Relaxed structures: Zn7S5SeTe

A uniaxial stress strained Zn7S5SeTe along [0001]. Positive strain is tensile. Indices refer to the conventional cell of the ordered crystal (R3m). The atoms and the rest of the lattice relaxed, so that the only stress is the imposed one.

Zn7S5SeTe (R3m), relaxed in HSE06 (VASP):
{"group": "R3m", "cell": {"a": 3.935, "c": 67.709}, "sites": [["S", "3a", 0, 0, 0.1533], ["S", "3a", 0, 0, 0.4409], ["S", "3a", 0, 0, 0.5323], ["S", "3a", 0, 0, 0.6793], ["S", "3a", 0, 0, 0.967], ["Se", "3a", 0, 0, 0.0604], ["Te", "3a", 0, 0, 0.2505], ["Zn", "3a", 0, 0, 0.0018], ["Zn", "3a", 0, 0, 0.0969], ["Zn", "3a", 0, 0, 0.1881], ["Zn", "3a", 0, 0, 0.2896], ["Zn", "3a", 0, 0, 0.4758], ["Zn", "3a", 0, 0, 0.5667], ["Zn", "3a", 0, 0, 0.714]]}

Zn7S5SeTe (R3m), relaxed in PBEsol (VASP):
{"group": "R3m", "cell": {"a": 3.886, "c": 66.941}, "sites": [["S", "3a", 0, 0, 0.0329], ["S", "3a", 0, 0, 0.3208], ["S", "3a", 0, 0, 0.4678], ["S", "3a", 0, 0, 0.559], ["S", "3a", 0, 0, 0.8467], ["Se", "3a", 0, 0, 0.9395], ["Te", "3a", 0, 0, 0.7494], ["Zn", "3a", 0, 0, 0.2861], ["Zn", "3a", 0, 0, 0.4334], ["Zn", "3a", 0, 0, 0.5242], ["Zn", "3a", 0, 0, 0.7104], ["Zn", "3a", 0, 0, 0.8119], ["Zn", "3a", 0, 0, 0.903], ["Zn", "3a", 0, 0, 0.9982]]}

Zn7S5SeTe (R3m), +0.5% uniaxial strain along [0001], relaxed in HSE06 (VASP):
{"group": "R3m", "cell": {"a": 3.931, "c": 68.048}, "sites": [["S", "3a", 0, 0, 0.0329], ["S", "3a", 0, 0, 0.3207], ["S", "3a", 0, 0, 0.4677], ["S", "3a", 0, 0, 0.559], ["S", "3a", 0, 0, 0.8467], ["Se", "3a", 0, 0, 0.9395], ["Te", "3a", 0, 0, 0.7495], ["Zn", "3a", 0, 0, 0.286], ["Zn", "3a", 0, 0, 0.4333], ["Zn", "3a", 0, 0, 0.5243], ["Zn", "3a", 0, 0, 0.7105], ["Zn", "3a", 0, 0, 0.8119], ["Zn", "3a", 0, 0, 0.9031], ["Zn", "3a", 0, 0, 0.9982]]}

Zn7S5SeTe (R3m), +0.5% uniaxial strain along [0001], relaxed in PBEsol (VASP):
{"group": "R3m", "cell": {"a": 3.882, "c": 67.277}, "sites": [["S", "3a", 0, 0, 0.0329], ["S", "3a", 0, 0, 0.3207], ["S", "3a", 0, 0, 0.4677], ["S", "3a", 0, 0, 0.559], ["S", "3a", 0, 0, 0.8466], ["Se", "3a", 0, 0, 0.9395], ["Te", "3a", 0, 0, 0.7494], ["Zn", "3a", 0, 0, 0.2861], ["Zn", "3a", 0, 0, 0.4334], ["Zn", "3a", 0, 0, 0.5243], ["Zn", "3a", 0, 0, 0.7104], ["Zn", "3a", 0, 0, 0.8119], ["Zn", "3a", 0, 0, 0.9031], ["Zn", "3a", 0, 0, 0.9982]]}

Zn7S5SeTe (R3m), +0.5% uniaxial strain along [0001], relaxed in r2SCAN (VASP):
{"group": "R3m", "cell": {"a": 3.905, "c": 67.604}, "sites": [["S", "3a", 0, 0, 0.1534], ["S", "3a", 0, 0, 0.441], ["S", "3a", 0, 0, 0.5323], ["S", "3a", 0, 0, 0.6793], ["S", "3a", 0, 0, 0.9671], ["Se", "3a", 0, 0, 0.0605], ["Te", "3a", 0, 0, 0.2505], ["Zn", "3a", 0, 0, 0.0018], ["Zn", "3a", 0, 0, 0.0969], ["Zn", "3a", 0, 0, 0.1881], ["Zn", "3a", 0, 0, 0.2895], ["Zn", "3a", 0, 0, 0.4758], ["Zn", "3a", 0, 0, 0.5666], ["Zn", "3a", 0, 0, 0.7139]]}

Zn7S5SeTe (R3m), +1% uniaxial strain along [0001], relaxed in HSE06 (VASP):
{"group": "R3m", "cell": {"a": 3.927, "c": 68.386}, "sites": [["S", "3a", 0, 0, 0.1534], ["S", "3a", 0, 0, 0.441], ["S", "3a", 0, 0, 0.5324], ["S", "3a", 0, 0, 0.6794], ["S", "3a", 0, 0, 0.9671], ["Se", "3a", 0, 0, 0.0605], ["Te", "3a", 0, 0, 0.2505], ["Zn", "3a", 0, 0, 0.0018], ["Zn", "3a", 0, 0, 0.0968], ["Zn", "3a", 0, 0, 0.188], ["Zn", "3a", 0, 0, 0.2895], ["Zn", "3a", 0, 0, 0.4757], ["Zn", "3a", 0, 0, 0.5667], ["Zn", "3a", 0, 0, 0.7139]]}

Zn7S5SeTe (R3m), +1% uniaxial strain along [0001], relaxed in PBEsol (VASP):
{"group": "R3m", "cell": {"a": 3.877, "c": 67.612}, "sites": [["S", "3a", 0, 0, 0.0328], ["S", "3a", 0, 0, 0.3207], ["S", "3a", 0, 0, 0.4676], ["S", "3a", 0, 0, 0.5589], ["S", "3a", 0, 0, 0.8466], ["Se", "3a", 0, 0, 0.9394], ["Te", "3a", 0, 0, 0.7494], ["Zn", "3a", 0, 0, 0.2862], ["Zn", "3a", 0, 0, 0.4335], ["Zn", "3a", 0, 0, 0.5243], ["Zn", "3a", 0, 0, 0.7105], ["Zn", "3a", 0, 0, 0.812], ["Zn", "3a", 0, 0, 0.9031], ["Zn", "3a", 0, 0, 0.9983]]}

Zn7S5SeTe (R3m), +1% uniaxial strain along [0001], relaxed in r2SCAN (VASP):
{"group": "R3m", "cell": {"a": 3.9, "c": 67.94}, "sites": [["S", "3a", 0, 0, 0.1534], ["S", "3a", 0, 0, 0.4411], ["S", "3a", 0, 0, 0.5324], ["S", "3a", 0, 0, 0.6793], ["S", "3a", 0, 0, 0.9672], ["Se", "3a", 0, 0, 0.0606], ["Te", "3a", 0, 0, 0.2505], ["Zn", "3a", 0, 0, 0.0017], ["Zn", "3a", 0, 0, 0.0969], ["Zn", "3a", 0, 0, 0.188], ["Zn", "3a", 0, 0, 0.2895], ["Zn", "3a", 0, 0, 0.4757], ["Zn", "3a", 0, 0, 0.5666], ["Zn", "3a", 0, 0, 0.7138]]}

Zn7S5SeTe (R3m), +1.5% uniaxial strain along [0001], relaxed in HSE06 (VASP):
{"group": "R3m", "cell": {"a": 3.922, "c": 68.725}, "sites": [["S", "3a", 0, 0, 0.1534], ["S", "3a", 0, 0, 0.4411], ["S", "3a", 0, 0, 0.5324], ["S", "3a", 0, 0, 0.6794], ["S", "3a", 0, 0, 0.9672], ["Se", "3a", 0, 0, 0.0605], ["Te", "3a", 0, 0, 0.2505], ["Zn", "3a", 0, 0, 0.0017], ["Zn", "3a", 0, 0, 0.0967], ["Zn", "3a", 0, 0, 0.188], ["Zn", "3a", 0, 0, 0.2894], ["Zn", "3a", 0, 0, 0.4756], ["Zn", "3a", 0, 0, 0.5666], ["Zn", "3a", 0, 0, 0.7139]]}

Zn7S5SeTe (R3m), +1.5% uniaxial strain along [0001], relaxed in PBEsol (VASP):
{"group": "R3m", "cell": {"a": 3.872, "c": 67.946}, "sites": [["S", "3a", 0, 0, 0.1535], ["S", "3a", 0, 0, 0.4411], ["S", "3a", 0, 0, 0.5324], ["S", "3a", 0, 0, 0.6794], ["S", "3a", 0, 0, 0.9672], ["Se", "3a", 0, 0, 0.0606], ["Te", "3a", 0, 0, 0.2506], ["Zn", "3a", 0, 0, 0.0017], ["Zn", "3a", 0, 0, 0.0968], ["Zn", "3a", 0, 0, 0.188], ["Zn", "3a", 0, 0, 0.2894], ["Zn", "3a", 0, 0, 0.4756], ["Zn", "3a", 0, 0, 0.5665], ["Zn", "3a", 0, 0, 0.7138]]}

Zn7S5SeTe (R3m), +1.5% uniaxial strain along [0001], relaxed in r2SCAN (VASP):
{"group": "R3m", "cell": {"a": 3.896, "c": 68.277}, "sites": [["S", "3a", 0, 0, 0.1535], ["S", "3a", 0, 0, 0.4412], ["S", "3a", 0, 0, 0.5324], ["S", "3a", 0, 0, 0.6794], ["S", "3a", 0, 0, 0.9672], ["Se", "3a", 0, 0, 0.0606], ["Te", "3a", 0, 0, 0.2505], ["Zn", "3a", 0, 0, 0.0017], ["Zn", "3a", 0, 0, 0.0968], ["Zn", "3a", 0, 0, 0.1879], ["Zn", "3a", 0, 0, 0.2895], ["Zn", "3a", 0, 0, 0.4757], ["Zn", "3a", 0, 0, 0.5665], ["Zn", "3a", 0, 0, 0.7138]]}

Zn7S5SeTe (R3m), +1.5% uniaxial strain along [0001], other dimensions held, relaxed in HSE06 (VASP):
{"group": "R3m", "cell": {"a": 3.935, "c": 68.725}, "sites": [["S", "3a", 0, 0, 0.1534], ["S", "3a", 0, 0, 0.441], ["S", "3a", 0, 0, 0.5324], ["S", "3a", 0, 0, 0.6794], ["S", "3a", 0, 0, 0.9672], ["Se", "3a", 0, 0, 0.0605], ["Te", "3a", 0, 0, 0.2505], ["Zn", "3a", 0, 0, 0.0017], ["Zn", "3a", 0, 0, 0.0968], ["Zn", "3a", 0, 0, 0.188], ["Zn", "3a", 0, 0, 0.2894], ["Zn", "3a", 0, 0, 0.4757], ["Zn", "3a", 0, 0, 0.5667], ["Zn", "3a", 0, 0, 0.7139]]}

Zn7S5SeTe (R3m), +1.5% uniaxial strain along [0001], other dimensions held, relaxed in PBEsol (VASP):
{"group": "R3m", "cell": {"a": 3.886, "c": 67.946}, "sites": [["S", "3a", 0, 0, 0.0328], ["S", "3a", 0, 0, 0.3206], ["S", "3a", 0, 0, 0.4676], ["S", "3a", 0, 0, 0.5589], ["S", "3a", 0, 0, 0.8466], ["Se", "3a", 0, 0, 0.9394], ["Te", "3a", 0, 0, 0.7494], ["Zn", "3a", 0, 0, 0.2862], ["Zn", "3a", 0, 0, 0.4335], ["Zn", "3a", 0, 0, 0.5243], ["Zn", "3a", 0, 0, 0.7105], ["Zn", "3a", 0, 0, 0.812], ["Zn", "3a", 0, 0, 0.9032], ["Zn", "3a", 0, 0, 0.9983]]}

Zn7S5SeTe (R3m), +1.5% uniaxial strain along [0001], other dimensions held, relaxed in r2SCAN (VASP):
{"group": "R3m", "cell": {"a": 3.91, "c": 68.277}, "sites": [["S", "3a", 0, 0, 0.1534], ["S", "3a", 0, 0, 0.4411], ["S", "3a", 0, 0, 0.5324], ["S", "3a", 0, 0, 0.6794], ["S", "3a", 0, 0, 0.9672], ["Se", "3a", 0, 0, 0.0606], ["Te", "3a", 0, 0, 0.2505], ["Zn", "3a", 0, 0, 0.0017], ["Zn", "3a", 0, 0, 0.0968], ["Zn", "3a", 0, 0, 0.188], ["Zn", "3a", 0, 0, 0.2895], ["Zn", "3a", 0, 0, 0.4757], ["Zn", "3a", 0, 0, 0.5666], ["Zn", "3a", 0, 0, 0.7138]]}
